Relaxed structures: MoSi2

Superlattices of MoSi2 and WSi2 were built with (100) interfaces. Each has n planes of Mo and then n of W, and n was varied. Each stands free: its atoms and lattice relaxed, so the two kinds of layer share one in-plane lattice. The two pure crystals are given unstrained, in the same structure.

MoWSi4 (P4/mmm), 1 + 1 superlattice, relaxed in PBEsol (GPAW):
{"group": "P4/mmm", "cell": {"a": 3.2, "c": 7.828}, "sites": [["Mo", "1d", 0.5, 0.5, 0.5], ["Si", "2g", 0, 0, 0.3354], ["Si", "2h", 0.5, 0.5, 0.1661], ["W", "1a", 0, 0, 0]]}
